Relaxed structures: PbTiO3

The amount of Ce in PbTiO3 was varied, by putting it in place of one Ti atom in cells of 40 and 20 atoms. In each cell the atoms and the lattice relaxed.

Ce substituting for Ti in PbTiO3 (P4mm), 12.5% Ce, relaxed in HSE06:
{"group": "I4mm", "cell": {"a": 10.893, "c": 9.499}, "sites": [["Ce", "2a", 0, 0, 0.7569], ["O", "2a", 0, 0, 0.4185], ["O", "2a", 0, 0, 0.9674], ["O", "4b", 0, 0.5, 0.4226], ["O", "8c", 0.1256, 0.1256, 0.1893], ["O", "8c", 0.1336, 0.1336, 0.6718], ["O", "8c", 0.2463, 0.2463, 0.9201], ["O", "16e", 0.1232, 0.3753, 0.1859], ["Pb", "8d", 0, 0.2512, 0.0295], ["Pb", "8d", 0, 0.2556, 0.5184], ["Ti", "2a", 0, 0, 0.2381], ["Ti", "4b", 0, 0.5, 0.242], ["Ti", "8c", 0.2479, 0.2479, 0.2404]]}

Ce substituting for Ti in PbTiO3 (P4mm), 12.5% Ce, relaxed in PBEsol (doubtful: it relaxed to a cell whose proportions differ from the given one's by over 8%):
{"group": "I4mm", "cell": {"a": 11.012, "c": 8.784}, "sites": [["Ce", "2a", 0, 0, 0.9891], ["O", "2a", 0, 0, 0.2275], ["O", "2a", 0, 0, 0.6876], ["O", "4b", 0, 0.5, 0.1862], ["O", "8c", 0.1253, 0.1253, 0.4472], ["O", "8c", 0.1348, 0.1348, 0.9192], ["O", "8c", 0.2437, 0.2437, 0.1844], ["O", "16e", 0.1231, 0.3749, 0.4387], ["Pb", "8d", 0, 0.2497, 0.2676], ["Pb", "8d", 0, 0.2574, 0.7531], ["Ti", "2a", 0, 0, 0.4857], ["Ti", "4b", 0, 0.5, 0.4865], ["Ti", "8c", 0.2479, 0.2479, 0.4862]]}

Ce substituting for Ti in PbTiO3 (P4mm), 12.5% Ce, relaxed in r2SCAN:
{"group": "I4mm", "cell": {"a": 10.996, "c": 9.083}, "sites": [["Ce", "2a", 0, 0, 0.7495], ["O", "2a", 0, 0, 0.4297], ["O", "2a", 0, 0, 0.9765], ["O", "4b", 0, 0.5, 0.4305], ["O", "8c", 0.1256, 0.1256, 0.1937], ["O", "8c", 0.1343, 0.1343, 0.6702], ["O", "8c", 0.245, 0.245, 0.9287], ["O", "16e", 0.1231, 0.3751, 0.1868], ["Pb", "8d", 0, 0.2509, 0.0226], ["Pb", "8d", 0, 0.2558, 0.5092], ["Ti", "2a", 0, 0, 0.2365], ["Ti", "4b", 0, 0.5, 0.2389], ["Ti", "8c", 0.2479, 0.2479, 0.2381]]}

Ce substituting for Ti in PbTiO3 (P4mm), 12.5% Ce, relaxed in r2SCAN+SOC:
{"group": "I4mm", "cell": {"a": 10.989, "c": 9.118}, "sites": [["Ce", "2a", 0, 0, 0.7521], ["O", "2a", 0, 0, 0.4284], ["O", "2a", 0, 0, 0.9771], ["O", "4b", 0, 0.5, 0.4295], ["O", "8c", 0.1256, 0.1256, 0.1928], ["O", "8c", 0.1341, 0.1341, 0.6703], ["O", "8c", 0.2453, 0.2453, 0.9278], ["O", "16e", 0.1231, 0.3751, 0.186], ["Pb", "8d", 0, 0.2512, 0.0238], ["Pb", "8d", 0, 0.2553, 0.5109], ["Ti", "2a", 0, 0, 0.2364], ["Ti", "4b", 0, 0.5, 0.2391], ["Ti", "8c", 0.2478, 0.2478, 0.2384]]}

Ce substituting for Ti in PbTiO3 (P4mm), 25% Ce, relaxed in HSE06 (doubtful):
{"group": "I4mm", "cell": {"a": 7.796, "c": 9.711}, "sites": [["Ce", "2a", 0, 0, 0.0034], ["O", "2a", 0, 0, 0.2103], ["O", "2a", 0, 0, 0.6655], ["O", "4b", 0, 0.5, 0.1647], ["O", "8d", 0, 0.2495, 0.4362], ["O", "8d", 0, 0.265, 0.9248], ["Pb", "8c", 0.2426, 0.2426, 0.2789], ["Ti", "2a", 0, 0, 0.4906], ["Ti", "4b", 0, 0.5, 0.4893]]}

Ce substituting for Ti in PbTiO3 (P4mm), 25% Ce, relaxed in PBEsol (doubtful: it relaxed to a cell whose proportions differ from the given one's by over 8%):
{"group": "I4mm", "cell": {"a": 7.943, "c": 8.781}, "sites": [["Ce", "2a", 0, 0, 0.973], ["O", "2a", 0, 0, 0.2174], ["O", "2a", 0, 0, 0.6879], ["O", "4b", 0, 0.5, 0.1843], ["O", "8d", 0, 0.2481, 0.4422], ["O", "8d", 0, 0.269, 0.9265], ["Pb", "8c", 0.2362, 0.2362, 0.2638], ["Ti", "2a", 0, 0, 0.488], ["Ti", "4b", 0, 0.5, 0.4863]]}

Ce substituting for Ti in PbTiO3 (P4mm), 25% Ce, relaxed in r2SCAN (doubtful: it relaxed to a cell whose proportions differ from the given one's by over 8%):
{"group": "I4mm", "cell": {"a": 7.95, "c": 8.983}, "sites": [["Ce", "2a", 0, 0, 0.9781], ["O", "2a", 0, 0, 0.2143], ["O", "2a", 0, 0, 0.6849], ["O", "4b", 0, 0.5, 0.1797], ["O", "8d", 0, 0.2478, 0.4408], ["O", "8d", 0, 0.2692, 0.9255], ["Pb", "8c", 0.2365, 0.2365, 0.2676], ["Ti", "2a", 0, 0, 0.491], ["Ti", "4b", 0, 0.5, 0.4873]]}

Ce substituting for Ti in PbTiO3 (P4mm), 25% Ce, relaxed in r2SCAN+SOC (doubtful: it relaxed to a cell whose proportions differ from the given one's by over 8%):
{"group": "I4mm", "cell": {"a": 7.957, "c": 8.976}, "sites": [["Ce", "2a", 0, 0, 0.9769], ["O", "2a", 0, 0, 0.2138], ["O", "2a", 0, 0, 0.6848], ["O", "4b", 0, 0.5, 0.1796], ["O", "8d", 0, 0.2475, 0.4403], ["O", "8d", 0, 0.2694, 0.9256], ["Pb", "8c", 0.2355, 0.2355, 0.2683], ["Ti", "2a", 0, 0, 0.4913], ["Ti", "4b", 0, 0.5, 0.4873]]}
